Relaxed structures: MgIn2Se4

In MgIn2Se4, one Se atom in 16 was replaced by As, Br or Sb. All runs used one cell of 28 atoms, in which the atoms and the lattice relaxed.

As substituting for Se in MgIn2Se4 (P-42m), 1 in 16, spin-polarized, relaxed in r2SCAN:
28
Lattice="-5.8818 5.8238 -5.9793 -5.7555 -5.7555 5.9217 -5.8238 5.8818 5.9793" pbc="T T T"
In -5.822 2.947 -2.985
In -8.759 5.884 -2.985
Se -7.394 1.58 -1.404
Se -1.596 1.557 -1.425
Se -10.126 4.311 -1.404
Se -10.149 10.11 -1.425
Mg -5.815 0.052 -0.025
Mg -5.87 5.836 -0.007
Mg -11.653 5.891 -0.025
As -10.215 1.49 1.378
Se -4.255 1.578 1.372
Se -7.432 4.274 1.383
Se -10.127 7.451 1.372
In -8.677 0.103 2.959
In -5.814 2.939 2.954
In -11.603 3.029 2.959
In -8.767 5.892 2.954
Se -10.05 -1.466 4.562
Se -7.324 1.613 4.6
Se -13.172 1.656 4.562
Se -10.093 4.382 4.6
Mg -5.869 5.836 5.799
Se -7.312 -1.45 7.349
Se -10.074 1.632 7.316
Se -13.156 4.394 7.349
Se -7.317 4.389 7.39
In -8.67 0.114 8.906
In -11.592 3.035 8.906

As substituting for Se in MgIn2Se4 (P-42m), 1 in 16, spin-polarized, relaxed in PBEsol:
28
Lattice="-5.8363 5.779 -5.884 -5.6903 -5.6903 5.8274 -5.779 5.8363 5.884" pbc="T T T"
In -5.767 2.928 -2.946
In -8.687 5.848 -2.946
Se -7.365 1.614 -1.354
Se -1.62 1.578 -1.358
Se -10.001 4.25 -1.354
Se -10.038 9.995 -1.358
Mg -5.775 0.063 -0.024
Mg -11.552 5.841 -0.024
Mg -5.847 5.769 -0.013
As -9.995 1.62 1.255
Se -4.197 1.611 1.318
Se -7.434 4.182 1.344
Se -10.004 7.419 1.318
In -8.615 0.146 2.897
In -5.775 2.91 2.926
In -11.469 3 2.897
In -8.706 5.84 2.926
Se -9.919 -1.459 4.518
Se -13.075 1.697 4.518
Se -7.297 1.634 4.585
Se -9.981 4.318 4.585
Mg -5.792 5.824 5.706
Se -7.27 -1.471 7.207
Se -9.965 1.65 7.168
Se -13.087 4.346 7.207
Se -7.27 4.345 7.234
In -8.588 0.117 8.761
In -11.498 3.027 8.761

As substituting for Se in MgIn2Se4 (P-42m), 1 in 16, spin-polarized, relaxed in HSE06:
28
Lattice="-5.8871 5.8289 -6.0009 -5.7655 -5.7655 5.9431 -5.8289 5.8871 6.0009" pbc="T T T"
In -5.831 2.948 -2.998
In -8.768 5.885 -2.998
Se -7.397 1.574 -1.424
Se -1.59 1.552 -1.445
Se -10.142 4.319 -1.424
Se -4.306 4.293 -1.376
Se -7.423 7.41 -1.376
Se -10.164 10.126 -1.445
Mg -5.82 0.054 -0.025
Mg -5.873 5.843 -0.009
Mg -11.662 5.896 -0.025
As -10.251 1.465 1.413
Se -4.263 1.574 1.388
Se -7.428 4.288 1.399
Se -10.142 7.453 1.388
In -8.681 0.089 2.977
In -5.818 2.943 2.961
In -11.627 3.035 2.977
In -8.773 5.898 2.961
Se -7.324 1.606 4.6
Se -10.11 4.392 4.6
Mg -5.88 5.836 5.821
Se -7.315 -1.444 7.387
Se -10.09 1.626 7.353
Se -13.16 4.401 7.387
Se -7.323 4.393 7.428
In -8.683 0.113 8.938
In -11.603 3.033 8.938

Br substituting for Se in MgIn2Se4 (P-42m), 1 in 16, relaxed in r2SCAN:
28
Lattice="-5.9337 5.9171 -5.8917 -5.8776 -5.8776 5.8755 -5.9171 5.9337 5.8917" pbc="T T T"
Se -7.483 1.572 -1.371
Se -10.279 4.368 -1.371
Se -4.401 4.318 -1.339
Se -7.533 7.449 -1.339
Mg -5.877 0.057 -0.012
Mg -5.935 5.915 0.002
Mg -11.793 5.974 -0.012
Br -10.351 1.5 1.447
Se -4.323 1.596 1.353
Se -7.493 4.358 1.361
Se -10.255 7.527 1.353
In -2.966 -0.001 2.923
In -5.884 2.995 2.92
In -8.856 5.966 2.92
In -11.851 8.885 2.923
In -8.67 -0.137 3.069
In -11.988 3.181 3.069
Se -7.428 -4.291 4.501
Se -7.44 1.623 4.534
Se -16.142 4.423 4.501
Se -10.228 4.411 4.534
Mg -5.971 5.88 5.796
Se -7.483 -1.487 7.194
Se -10.234 1.617 7.188
Se -13.338 4.368 7.194
Se -7.471 4.38 7.243
In -8.862 0.084 8.79
In -11.767 2.989 8.79

Br substituting for Se in MgIn2Se4 (P-42m), 1 in 16, relaxed in PBEsol:
28
Lattice="-5.8799 5.8708 -5.7935 -5.8328 -5.8328 5.7849 -5.8708 5.8799 5.7935" pbc="T T T"
Se -7.448 1.593 -1.315
Se -4.325 4.24 -1.269
Se -10.158 4.303 -1.315
Se -7.51 7.426 -1.269
Mg -5.827 0.056 -0.01
Mg -11.695 5.924 -0.01
Mg -5.884 5.867 0.001
Se -4.252 1.618 1.295
Se -7.464 4.287 1.3
Se -10.132 7.499 1.295
Br -10.248 1.503 1.432
In -2.941 0 2.874
In -5.839 2.968 2.87
In -8.782 5.912 2.87
In -11.75 8.809 2.874
In -8.596 -0.143 3.031
In -11.894 3.154 3.031
Se -7.401 -4.222 4.465
Se -7.417 1.643 4.495
Se -10.108 4.334 4.495
Se -15.973 4.35 4.465
Mg -5.926 5.825 5.693
Se -7.454 -1.519 7.039
Se -10.118 1.633 7.037
Se -13.269 4.297 7.039
Se -7.449 4.301 7.087
In -8.791 0.074 8.645
In -11.677 2.96 8.645

Br substituting for Se in MgIn2Se4 (P-42m), 1 in 16, relaxed in HSE06:
28
Lattice="-5.9627 5.9429 -5.9107 -5.8569 -5.8569 5.8912 -5.9429 5.9627 5.9107" pbc="T T T"
Se -7.48 1.596 -1.385
Se -10.309 4.425 -1.385
Se -4.423 4.346 -1.345
Se -7.56 7.482 -1.345
Mg -5.878 0.081 -0.017
Mg -5.959 5.947 -0.002
Mg -11.824 6.028 -0.017
Se -4.335 1.612 1.371
Se -7.509 4.397 1.376
Se -10.294 7.571 1.371
Br -10.381 1.525 1.465
In -2.963 0.019 2.928
In -5.903 3.018 2.919
In -8.888 6.003 2.919
In -11.887 8.943 2.928
In -8.674 -0.103 3.064
In -12.009 3.232 3.064
Se -7.411 -4.278 4.502
Se -7.443 1.644 4.541
Se -16.184 4.495 4.502
Se -10.262 4.463 4.541
Mg -6.006 5.9 5.805
Se -7.482 -1.442 7.233
Se -10.249 1.657 7.227
Se -13.348 4.423 7.233
Se -7.49 4.415 7.284
In -8.868 0.126 8.816
In -11.78 3.037 8.816

Sb substituting for Se in MgIn2Se4 (P-42m), 1 in 16, spin-polarized, relaxed in r2SCAN:
28
Lattice="-5.9408 5.8521 -6.001 -5.746 -5.746 5.9131 -5.8521 5.9408 6.001" pbc="T T T"
In -5.85 2.973 -3.003
In -8.82 5.943 -3.003
Se -1.637 1.548 -1.437
Se -7.419 1.592 -1.423
Se -4.34 4.318 -1.361
Se -10.201 4.374 -1.423
Se -7.475 7.452 -1.361
Se -10.245 10.156 -1.437
Mg -5.839 0.068 -0.02
Mg -5.906 5.887 -0.013
Mg -11.725 5.954 -0.02
Sb -10.118 1.675 1.165
Se -4.275 1.6 1.372
Se -7.462 4.331 1.406
Se -10.193 7.518 1.372
In -8.67 0.122 2.961
In -5.839 2.954 2.955
In -11.671 3.123 2.961
In -8.839 5.953 2.955
Se -7.333 1.639 4.622
Se -10.154 4.46 4.622
Mg -5.984 5.809 5.746
Se -10.109 1.684 7.34
Se -7.345 -1.386 7.383
Se -13.179 4.447 7.383
Se -7.359 4.433 7.44
In -8.701 0.175 8.933
In -11.618 3.092 8.933

Sb substituting for Se in MgIn2Se4 (P-42m), 1 in 16, spin-polarized, relaxed in PBEsol:
28
Lattice="-5.8882 5.8087 -5.8995 -5.6932 -5.6932 5.8212 -5.8087 5.8882 5.8995" pbc="T T T"
In -5.794 2.955 -2.966
In -8.742 5.903 -2.966
Se -7.38 1.62 -1.367
Se -1.655 1.571 -1.356
Se -10.077 4.317 -1.367
Se -10.125 10.042 -1.356
Mg -5.797 0.067 -0.011
Mg -5.874 5.822 -0.024
Mg -11.63 5.899 -0.011
Sb -9.913 1.784 1.045
Se -4.219 1.633 1.316
Se -10.064 7.478 1.316
Se -7.452 4.245 1.373
In -8.615 0.159 2.89
In -5.796 2.92 2.933
In -11.538 3.081 2.89
In -8.777 5.9 2.933
Se -9.963 -1.426 4.498
Se -13.123 1.733 4.498
Se -7.315 1.654 4.6
Se -10.043 4.382 4.6
Mg -5.919 5.778 5.672
Se -7.317 -1.417 7.239
Se -10.012 1.685 7.198
Se -13.114 4.38 7.239
Se -7.346 4.35 7.272
In -8.632 0.162 8.794
In -11.534 3.065 8.794

Sb substituting for Se in MgIn2Se4 (P-42m), 1 in 16, spin-polarized, relaxed in HSE06:
28
Lattice="-5.9486 5.8538 -6.0203 -5.749 -5.749 5.9264 -5.8538 5.9486 6.0203" pbc="T T T"
In -5.862 2.973 -3.014
In -8.83 5.94 -3.014
Se -1.634 1.541 -1.456
Se -10.261 10.169 -1.456
Se -7.427 1.588 -1.44
Se -4.354 4.324 -1.38
Se -10.215 4.375 -1.44
Se -7.478 7.449 -1.38
Mg -5.843 0.072 -0.023
Mg -5.91 5.892 -0.012
Mg -11.73 5.959 -0.023
Sb -10.137 1.665 1.187
Se -4.281 1.596 1.389
Se -7.463 4.34 1.419
Se -10.207 7.521 1.389
In -8.668 0.116 2.969
In -5.843 2.961 2.96
In -11.686 3.134 2.969
In -8.842 5.96 2.96
Se -7.329 1.633 4.619
Se -10.17 4.473 4.619
Mg -5.982 5.82 5.764
Se -7.343 -1.374 7.414
Se -10.119 1.683 7.37
Se -13.177 4.46 7.414
Se -7.356 4.447 7.473
In -8.705 0.182 8.958
In -11.621 3.097 8.958
